Relaxed structures: Al4NP2Sb

In Al4NP2Sb, every Sb atom was replaced by As or Bi. Each began in the structure of Al4NP2Sb, and the atoms and the lattice relaxed within its symmetry.

Al4NP2Sb (P-4m2), relaxed in BEEF-vdW (VASP):
{"group": "P-4m2", "cell": {"a": 3.846, "c": 10.561}, "sites": [["Al", "2g", 0, 0.5, 0.0745], ["Al", "2g", 0, 0.5, 0.6649], ["N", "1a", 0, 0, 0], ["P", "2f", 0.5, 0.5, 0.2051], ["Sb", "1d", 0, 0, 0.5]]}

Al4NP2Sb (P-4m2), relaxed in LAK (VASP):
{"group": "P-4m2", "cell": {"a": 3.839, "c": 10.585}, "sites": [["Al", "2g", 0, 0.5, 0.0757], ["Al", "2g", 0, 0.5, 0.6647], ["N", "1a", 0, 0, 0], ["P", "2f", 0.5, 0.5, 0.2058], ["Sb", "1d", 0, 0, 0.5]]}

Al4NP2Sb (P-4m2), relaxed in LDA (CP2K):
{"group": "P-4m2", "cell": {"a": 3.792, "c": 10.321}, "sites": [["Al", "2g", 0, 0.5, 0.0725], ["Al", "2g", 0, 0.5, 0.6642], ["N", "1a", 0, 0, 0], ["P", "2f", 0.5, 0.5, 0.2048], ["Sb", "1d", 0, 0, 0.5]]}

Al4NP2As (P-4m2), relaxed in BEEF-vdW (VASP):
{"group": "P-4m2", "cell": {"a": 3.757, "c": 10.359}, "sites": [["Al", "2g", 0, 0.5, 0.0806], ["Al", "2g", 0, 0.5, 0.6476], ["As", "1d", 0, 0, 0.5], ["N", "1a", 0, 0, 0], ["P", "2f", 0.5, 0.5, 0.2167]]}

Al4NP2As (P-4m2), relaxed in HSE06 (our DFT code):
{"group": "P-4m2", "cell": {"a": 3.734, "c": 10.236}, "sites": [["Al", "2g", 0, 0.5, 0.0785], ["Al", "2g", 0, 0.5, 0.6475], ["As", "1d", 0, 0, 0.5], ["N", "1a", 0, 0, 0], ["P", "2f", 0.5, 0.5, 0.2157]]}

Al4NP2As (P-4m2), relaxed in LDA (CP2K):
{"group": "P-4m2", "cell": {"a": 3.704, "c": 10.161}, "sites": [["Al", "2g", 0, 0.5, 0.079], ["Al", "2g", 0, 0.5, 0.6473], ["As", "1d", 0, 0, 0.5], ["N", "1a", 0, 0, 0], ["P", "2f", 0.5, 0.5, 0.2162]]}

Al4NP2Bi (P-4m2), relaxed in PBEsol (our DFT code):
{"group": "P-4m2", "cell": {"a": 3.82, "c": 10.637}, "sites": [["Al", "2g", 0, 0.5, 0.0676], ["Al", "2g", 0, 0.5, 0.6741], ["Bi", "1d", 0, 0, 0.5], ["N", "1a", 0, 0, 0], ["P", "2f", 0.5, 0.5, 0.1984]]}

Al4NP2Bi (P-4m2), relaxed in BEEF-vdW (VASP):
{"group": "P-4m2", "cell": {"a": 3.842, "c": 10.856}, "sites": [["Al", "2g", 0, 0.5, 0.0719], ["Al", "2g", 0, 0.5, 0.6734], ["Bi", "1d", 0, 0, 0.5], ["N", "1a", 0, 0, 0], ["P", "2f", 0.5, 0.5, 0.2007]]}

Al4NP2Bi (P-4m2), relaxed in LAK (VASP):
{"group": "P-4m2", "cell": {"a": 3.858, "c": 10.74}, "sites": [["Al", "2g", 0, 0.5, 0.0736], ["Al", "2g", 0, 0.5, 0.6713], ["Bi", "1d", 0, 0, 0.5], ["N", "1a", 0, 0, 0], ["P", "2f", 0.5, 0.5, 0.2018]]}

Al4NP2Bi (P-4m2), relaxed in HSE06 (our DFT code):
{"group": "P-4m2", "cell": {"a": 3.843, "c": 10.507}, "sites": [["Al", "2g", 0, 0.5, 0.0699], ["Al", "2g", 0, 0.5, 0.6702], ["Bi", "1d", 0, 0, 0.5], ["N", "1a", 0, 0, 0], ["P", "2f", 0.5, 0.5, 0.2005]]}

Al4NP2Bi (P-4m2), relaxed in LDA (CP2K):
{"group": "P-4m2", "cell": {"a": 3.797, "c": 10.51}, "sites": [["Al", "2g", 0, 0.5, 0.0704], ["Al", "2g", 0, 0.5, 0.6708], ["Bi", "1d", 0, 0, 0.5], ["N", "1a", 0, 0, 0], ["P", "2f", 0.5, 0.5, 0.2012]]}

Al4NP2Bi (P-4m2), held on the lattice of Al4NP2Sb, relaxed in r2SCAN (our DFT code):
{"group": "P-4m2", "cell": {"a": 3.823, "c": 10.455}, "sites": [["Al", "2g", 0, 0.5, 0.07], ["Al", "2g", 0, 0.5, 0.6706], ["Bi", "1d", 0, 0, 0.5], ["N", "1a", 0, 0, 0], ["P", "2f", 0.5, 0.5, 0.2006]]}

Al4NP2Bi (P-4m2), held on the lattice of Al4NP2Sb, relaxed in PBEsol (our DFT code):
{"group": "P-4m2", "cell": {"a": 3.828, "c": 10.34}, "sites": [["Al", "2g", 0, 0.5, 0.0645], ["Al", "2g", 0, 0.5, 0.6744], ["Bi", "1d", 0, 0, 0.5], ["N", "1a", 0, 0, 0], ["P", "2f", 0.5, 0.5, 0.1966]]}

Al4NP2Bi (P-4m2), held on the lattice of Al4NP2Sb, relaxed in BEEF-vdW (VASP):
{"group": "P-4m2", "cell": {"a": 3.846, "c": 10.562}, "sites": [["Al", "2g", 0, 0.5, 0.0694], ["Al", "2g", 0, 0.5, 0.6734], ["Bi", "1d", 0, 0, 0.5], ["N", "1a", 0, 0, 0], ["P", "2f", 0.5, 0.5, 0.1992]]}

Al4NP2Bi (P-4m2), held on the lattice of Al4NP2Sb, relaxed in LAK (VASP):
{"group": "P-4m2", "cell": {"a": 3.839, "c": 10.585}, "sites": [["Al", "2g", 0, 0.5, 0.072], ["Al", "2g", 0, 0.5, 0.6718], ["Bi", "1d", 0, 0, 0.5], ["N", "1a", 0, 0, 0], ["P", "2f", 0.5, 0.5, 0.201]]}

Al4NP2Bi (P-4m2), held on the lattice of Al4NP2Sb, relaxed in HSE06 (our DFT code):
{"group": "P-4m2", "cell": {"a": 3.822, "c": 10.408}, "sites": [["Al", "2g", 0, 0.5, 0.0688], ["Al", "2g", 0, 0.5, 0.6705], ["Bi", "1d", 0, 0, 0.5], ["N", "1a", 0, 0, 0], ["P", "2f", 0.5, 0.5, 0.1999]]}

Al4NP2Bi (P-4m2), held on the lattice of Al4NP2Sb, relaxed in LDA (CP2K):
{"group": "P-4m2", "cell": {"a": 3.792, "c": 10.321}, "sites": [["Al", "2g", 0, 0.5, 0.0686], ["Al", "2g", 0, 0.5, 0.6711], ["Bi", "1d", 0, 0, 0.5], ["N", "1a", 0, 0, 0], ["P", "2f", 0.5, 0.5, 0.2001]]}
